Relaxed structures: SiC

The crystal structure of SiC was changed from P-6m2 to P63mc (form 1), wurtzite, P63mc (form 2) or zinc blende. The composition was held, and the atoms and the lattice relaxed within each structure's symmetry.

SiC (P-6m2), relaxed in rev-vdW-DF2 (VASP):
{"group": "P-6m2", "cell": {"a": 3.097, "c": 6.644}, "sites": [["C", "1b", 0, 0, 0.5], ["C", "1c", "1/3", "2/3", 0], ["Si", "1a", 0, 0, 0], ["Si", "1f", "2/3", "1/3", 0.5]]}

SiC (P-6m2), relaxed in vdW-DF-cx (SIESTA):
{"group": "P-6m2", "cell": {"a": 3.12, "c": 6.415}, "sites": [["C", "1b", 0, 0, 0.5], ["C", "1c", "1/3", "2/3", 0], ["Si", "1a", 0, 0, 0], ["Si", "1f", "2/3", "1/3", 0.5]]}

SiC (P63mc), started as P63mc (form 1), relaxed in rev-vdW-DF2 (VASP):
{"group": "P6_3mc", "cell": {"a": 3.089, "c": 10.115}, "sites": [["C", "2a", 0, 0, 0.0005], ["C", "2b", "1/3", "2/3", 0.2498], ["Si", "2a", 0, 0, 0.1878], ["Si", "2b", "1/3", "2/3", 0.4378]]}

SiC (P63mc), started as P63mc (form 1), relaxed in vdW-DF-cx (SIESTA):
{"group": "P6_3mc", "cell": {"a": 3.1, "c": 10.15}, "sites": [["C", "2a", 0, 0, 0.0005], ["C", "2b", "1/3", "2/3", 0.2499], ["Si", "2a", 0, 0, 0.1878], ["Si", "2b", "1/3", "2/3", 0.4378]]}

SiC (F-43m), relaxed in rev-vdW-DF2 (VASP):
{"group": "F-43m", "cell": {"a": 4.372}, "sites": [["C", "4a", 0, 0, 0], ["Si", "4c", 0.25, 0.25, 0.25]]}

SiC (F-43m), relaxed in vdW-DF-cx (SIESTA):
{"group": "F-43m", "cell": {"a": 4.39}, "sites": [["C", "4a", 0, 0, 0], ["Si", "4c", 0.25, 0.25, 0.25]]}
